Relaxed structures: RuGe

In RuGe, one Ge atom in 16 was replaced by S, Sn or Te. All runs used one cell of 32 atoms, in which the atoms and the lattice relaxed.

S substituting for Ge in RuGe (P213), 1 in 16, spin-polarized, relaxed in r2SCAN:
{"group": "R3", "cell": {"a": 13.819, "c": 8.35}, "sites": [["Ge", "9b", 0.0016, 0.5016, 0.1623], ["Ge", "9b", 0.054, 0.694, 0.946], ["Ge", "9b", 0.0566, 0.1973, 0.9471], ["Ge", "9b", 0.1376, 0.4398, 0.9455], ["Ge", "9b", 0.1397, 0.0262, 0.6118], ["Ru", "3a", 0, 0, 0.9043], ["Ru", "9b", 0.0019, 0.5, 0.8699], ["Ru", "9b", 0.0029, 0.3778, 0.3734], ["Ru", "9b", 0.0393, 0.8352, 0.7073], ["Ru", "9b", 0.1205, 0.12, 0.3666], ["Ru", "9b", 0.1633, 0.7105, 0.7084], ["S", "3a", 0, 0, 0.1806]]}

S substituting for Ge in RuGe (P213), 1 in 16, spin-polarized, relaxed in PBEsol:
{"group": "R3", "cell": {"a": 13.74, "c": 8.299}, "sites": [["Ge", "9b", 0.0018, 0.5015, 0.6612], ["Ge", "9b", 0.0537, 0.6945, 0.4465], ["Ge", "9b", 0.0561, 0.1975, 0.4479], ["Ge", "9b", 0.1385, 0.4402, 0.4457], ["Ge", "9b", 0.1392, 0.0255, 0.1124], ["Ru", "3a", 0, 0, 0.4008], ["Ru", "9b", 0.0014, 0.8807, 0.8673], ["Ru", "9b", 0.002, 0.5003, 0.3672], ["Ru", "9b", 0.0048, 0.3787, 0.8741], ["Ru", "9b", 0.0383, 0.8333, 0.2085], ["Ru", "9b", 0.1657, 0.7119, 0.2092], ["S", "3a", 0, 0, 0.6789]]}

Sn substituting for Ge in RuGe (P213), 1 in 16, relaxed in r2SCAN:
{"group": "R3", "cell": {"a": 13.758, "c": 8.489}, "sites": [["Ge", "9b", 0.0539, 0.6943, 0.943], ["Ge", "9b", 0.055, 0.1956, 0.9415], ["Ge", "9b", 0.1381, 0.0257, 0.6132], ["Ge", "9b", 0.1407, 0.4441, 0.9484], ["Ge", "9b", 0.1665, 0.3335, 0.4977], ["Ru", "3a", 0, 0, 0.856], ["Ru", "9b", 0.0004, 0.4987, 0.8764], ["Ru", "9b", 0.001, 0.8711, 0.3829], ["Ru", "9b", 0.0414, 0.8302, 0.7083], ["Ru", "9b", 0.0426, 0.3334, 0.71], ["Ru", "9b", 0.1669, 0.7082, 0.7069], ["Sn", "3a", 0, 0, 0.1596]]}

Sn substituting for Ge in RuGe (P213), 1 in 16, relaxed in PBEsol:
{"group": "R3", "cell": {"a": 13.688, "c": 8.445}, "sites": [["Ge", "9b", 0.0535, 0.6946, 0.4433], ["Ge", "9b", 0.0547, 0.196, 0.4421], ["Ge", "9b", 0.1378, 0.0249, 0.1133], ["Ge", "9b", 0.1414, 0.4443, 0.4487], ["Ge", "9b", 0.1665, 0.3335, 0.9964], ["Ru", "3a", 0, 0, 0.3548], ["Ru", "9b", 0.0005, 0.4987, 0.3737], ["Ru", "9b", 0.0015, 0.3767, 0.8773], ["Ru", "9b", 0.0027, 0.8719, 0.8838], ["Ru", "9b", 0.0405, 0.8287, 0.2092], ["Ru", "9b", 0.1683, 0.7092, 0.2076], ["Sn", "3a", 0, 0, 0.6593]]}

Te substituting for Ge in RuGe (P213), 1 in 16, spin-polarized, relaxed in r2SCAN:
{"group": "R3", "cell": {"a": 13.811, "c": 8.479}, "sites": [["Ge", "9b", 0.0529, 0.6931, 0.4424], ["Ge", "9b", 0.0567, 0.199, 0.4375], ["Ge", "9b", 0.1362, 0.4385, 0.454], ["Ge", "9b", 0.1389, 0.0249, 0.1132], ["Ge", "9b", 0.1658, 0.831, 0.9976], ["Ru", "3a", 0, 0, 0.3639], ["Ru", "9b", 0.0014, 0.4976, 0.3772], ["Ru", "9b", 0.0393, 0.8299, 0.2049], ["Ru", "9b", 0.0468, 0.3335, 0.2109], ["Ru", "9b", 0.1297, 0.1276, 0.8789], ["Ru", "9b", 0.1652, 0.7059, 0.2075], ["Te", "3a", 0, 0, 0.6634]]}

Te substituting for Ge in RuGe (P213), 1 in 16, spin-polarized, relaxed in PBEsol (doubtful):
{"group": "R3", "cell": {"a": 13.729, "c": 8.432}, "sites": [["Ge", "9b", 0.0529, 0.694, 0.9435], ["Ge", "9b", 0.0561, 0.1988, 0.9383], ["Ge", "9b", 0.1376, 0.4398, 0.9533], ["Ge", "9b", 0.1385, 0.0243, 0.6138], ["Ge", "9b", 0.1661, 0.8312, 0.4966], ["Ru", "3a", 0, 0, 0.8597], ["Ru", "9b", 0.0001, 0.8718, 0.3803], ["Ru", "9b", 0.0015, 0.4981, 0.8741], ["Ru", "9b", 0.0017, 0.38, 0.378], ["Ru", "9b", 0.0386, 0.8279, 0.706], ["Ru", "9b", 0.1679, 0.7073, 0.7092], ["Te", "3a", 0, 0, 0.1614]]}
